Si3H12GaN (R3m)

This crystal was modelled from C3H12GaN (R3m) by replacing C by Si.

HSE06+D3: hybrid DFT (VASP), gave the structure
r2SCAN+D3(BJ): meta-GGA DFT (our DFT code), relaxed for itself
PET-MAD-S 1.6+D3(BJ): machine-learned potential, relaxed for itself
r2SCAN: meta-GGA DFT (GPAW), at the HSE06+D3 geometry

Computing times, on virtual CPUs of a shared AMD EPYC server
Method | k-points | One run
HSE06+D3 (VASP) | 2×2×2 | not given
r2SCAN+D3(BJ) (our DFT code) | 4×4×4 | 25 s on 1 CPU
r2SCAN (GPAW) | 4×4×4 | not given
DD-r2SCANH (VASP) | 2×2×2 | not given
HSE06+BSE (VASP) | 5×5×5 | not given
PET-MAD-S 1.6+D3(BJ) | n/a | under 1 s on 1 CPU
One run is the wall time to compute the 17-atom cell from scratch, at fixed geometry with those k-points, plus any analysis of its bands, orbitals and charges, which differs between methods. One run of DD-r2SCANH (VASP) leaves out the run for its permittivity. Semilocal runs correct the energies, forces and stresses of HSE06+D3 (VASP) for a coarse k-mesh, and a single run's time leaves them out. The time of a method with +BSE in its name includes its semilocal bands and screening, but not the run whose gap it borrows.

HSE06+D3 (VASP): In tests on layered crystals, this functional mostly had a layer's own lattice within 1%, but put the layers 2 to 3% too far apart. The HSE06+D3 k-mesh is coarse, which can put its gap about 0.1 eV off.

The crystal is trigonal, R3m (No. 160, hexagonal axes), with a = 10.323 Å, c = 6.850 Å. Its sites are H 9b (0.5693, 0.1387, 0.039), 9b (0.0864, 0.1729, 0.355), 18c (0.4173, 0.0722, 0.333); Si 9b (0.5710, 0.1421, 0.255); N 3a (0, 0, 0.997); Ga 3a (0, 0, 0.318). Ga has 3 H at 1.57 Å; Si has 3 H at 1.48 and 1 N at 1.78 Å.

Property | HSE06+D3 | r2SCAN+D3(BJ) | PET-MAD-S 1.6+D3(BJ) | r2SCAN
Band gap (eV) | 5.63 | 4.84 | n/a | 4.92
Formation energy (eV/atom) | n/a | −0.069 | −0.028 | n/a
Volume per atom (Å³) | 12.40 | 11.84 | 11.95 | n/a
Harmonic-mean electron mass (m_e) | n/a | 1.153 | n/a | n/a
Highest TO phonon at Γ (cm⁻¹) | 2285 | 2287 | 2291 | n/a

In HSE06+D3 the gap is direct; the valence edge is mainly H s and Ga p. The hybrid DD-r2SCANH in the program VASP disagrees on the band gap, giving 7.54 eV. Excitons were added by the Bethe-Salpeter equation (HSE06+BSE, in VASP), on PBEsol bands moved rigidly to the gap of HSE06+D3. In tests, such excitons' binding energies lay up to 35% above those of published calculations. The ions are held still. In a polar crystal their screening weakens the real binding, at times severalfold if it is well under 1 eV. The equation's k-mesh and limited bands can put its refractive index 5% off, or 10% near the absorption edge. HSE06's gap is often 1 to 3 eV too narrow in a wide-gap crystal, and about 1 eV in a thin film, which puts the excitons too low by as much, and an index up to 15% too high. In HSE06+BSE, the lowest direct exciton's binding energy is 1.25 eV, the lowest bright exciton's energy is 4.79 eV and the mean refractive index at 589 nm is 1.84. The binding energy counts from the smallest direct gap, and that exciton is dark or weak.

At 0 K, HSE06+D3 finds it unstable, with imaginary vibration at the zone centre (down to 128i cm⁻¹).